Crystal record: SrLaAgSSe2 (Cmcm)

The starting structure is a calculated one from the Open Quantum Materials Database.

How was it computed?
We optimised the atoms and lattice with plane-wave HSE06, keeping the symmetry. For comparison we relaxed it with r2SCAN and the hybrid HISS+SOC.

Computing times, on virtual CPUs of a shared AMD EPYC server
Method | k-points | One run
HSE06 | 5×5×2 | 94 s on 4 CPUs
r2SCAN | 6×6×2 | 90 s on 1 CPU
r2SCAN+D3(BJ)-ATM | 6×6×2 | 63 s on 1 CPU
HISS+SOC | 5×5×2 | 3.5 min on 12 CPUs
One run is the wall time to compute the 12-atom cell from scratch, at fixed geometry with those k-points, plus any analysis of its bands, orbitals and charges, which differs between methods. Semilocal runs correct the energies, forces and stresses of HSE06 and HISS+SOC for a coarse k-mesh, and a single run's time leaves them out.

The formation energy's elemental references include the S8 molecule. HISS is a doubly range-separated hybrid on PBE, with exact exchange only at middle range. The HSE06 k-mesh is coarse, which can put its gap about 0.05 eV off.

What does the calculation predict?
Property | Method and value
Band gap (eV) | HSE06 gives 2.37, r2SCAN gives 1.99, HISS+SOC gives 2.60
Formation energy (eV/atom) | HSE06 gives −1.782, r2SCAN gives −1.844
Volume per atom (Å³) | HSE06 gives 26.47, r2SCAN gives 26.52, HISS+SOC gives 26.44
Harmonic-mean electron mass (m_e) | r2SCAN gives 0.800
Harmonic-mean hole mass (m_e) | r2SCAN gives 0.87

In HSE06 the gap is indirect. PBEsol in a DFT program disagrees on the harmonic-mean hole mass, giving 0.52 m_e.

What is known of its stability?
At 0 K, HSE06 finds no imaginary vibration at the zone centre, though the machine-learned potential PET-OMAD-S finds a vibration that is very soft or unstable.

Where are the atoms?
The crystal is orthorhombic (Cmcm). Its primitive cell in extended XYZ format, in Å:
12
Lattice="2.1347 -6.8594 0 2.1347 6.8594 0 0 0 10.848" pbc="T T T"
S 2.135 -5.692 2.712
S 2.135 5.692 8.136
Se 2.135 -2.007 0.709
Se 2.135 2.007 10.139
Se 2.135 2.007 6.133
Se 2.135 -2.007 4.715
Sr 2.135 3.329 2.712
Sr 2.135 -3.329 8.136
Ag 2.135 -0.306 2.712
Ag 2.135 0.306 8.136
La 0 0 0
La 0 0 5.424